Relaxed structures: Ge2TiSbTe5

A uniaxial stress strained Ge2TiSbTe5 along [11-20]. Positive strain is tensile. Indices refer to the conventional cell of the ordered crystal (P3m1). The atoms and the rest of the lattice relaxed, so that the only stress is the imposed one.

Ge2TiSbTe5 (P3m1), -1% uniaxial strain along [11-20], spin-polarized, relaxed in rev-vdW-DF2 (VASP):
{"group": "Cm", "cell": {"a": 7.204, "b": 4.108, "c": 17.052, "beta": 90.31}, "sites": [["Ge", "2a", 0.1664, 0.5, 0.8952], ["Ge", "2a", 0.3325, 0, 0.1039], ["Sb", "2a", 0.4984, 0.5, 0.3295], ["Te", "2a", 0.0008, 0, 0.9893], ["Te", "2a", 0.1667, 0.5, 0.1976], ["Te", "2a", 0.1676, 0.5, 0.5928], ["Te", "2a", 0.3324, 0, 0.4319], ["Te", "2a", 0.3348, 0, 0.7783], ["Ti", "2a", 0.0004, 0, 0.6815]]}

Ge2TiSbTe5 (P3m1), -2% uniaxial strain along [11-20], spin-polarized, relaxed in rev-vdW-DF2 (VASP):
{"group": "Cm", "cell": {"a": 7.22, "b": 4.067, "c": 17.126, "beta": 90.64}, "sites": [["Ge", "2a", 0.1655, 0.5, 0.8953], ["Ge", "2a", 0.3309, 0, 0.104], ["Sb", "2a", 0.4966, 0.5, 0.3297], ["Te", "2a", 0.0018, 0, 0.9891], ["Te", "2a", 0.1667, 0.5, 0.1975], ["Te", "2a", 0.1691, 0.5, 0.5927], ["Te", "2a", 0.3313, 0, 0.4321], ["Te", "2a", 0.3371, 0, 0.7781], ["Ti", "2a", 0.0011, 0, 0.6815]]}

Ge2TiSbTe5 (P3m1), -3% uniaxial strain along [11-20], spin-polarized, relaxed in rev-vdW-DF2 (VASP):
{"group": "Cm", "cell": {"a": 7.231, "b": 4.025, "c": 17.228, "beta": 90.99}, "sites": [["Ge", "2a", 0.165, 0.5, 0.8954], ["Ge", "2a", 0.3292, 0, 0.1042], ["Sb", "2a", 0.4945, 0.5, 0.3299], ["Te", "2a", 0.003, 0, 0.9888], ["Te", "2a", 0.1667, 0.5, 0.1973], ["Te", "2a", 0.1705, 0.5, 0.5927], ["Te", "2a", 0.3297, 0, 0.4322], ["Te", "2a", 0.3396, 0, 0.7778], ["Ti", "2a", 0.0018, 0, 0.6815]]}

Ge2TiSbTe5 (P3m1), -3% uniaxial strain along [11-20], other dimensions held, spin-polarized, relaxed in rev-vdW-DF2 (VASP):
{"group": "Cm", "cell": {"a": 7.187, "b": 4.025, "c": 16.984, "beta": 90.0}, "sites": [["Ge", "2a", 0.1682, 0.5, 0.1051], ["Ge", "2a", 0.331, 0, 0.8963], ["Sb", "2a", 0.4922, 0.5, 0.67], ["Te", "2a", 0.0022, 0, 0.0106], ["Te", "2a", 0.1646, 0.5, 0.8021], ["Te", "2a", 0.174, 0.5, 0.4086], ["Te", "2a", 0.3244, 0, 0.5666], ["Te", "2a", 0.3395, 0, 0.2217], ["Ti", "2a", 0.004, 0, 0.319]]}
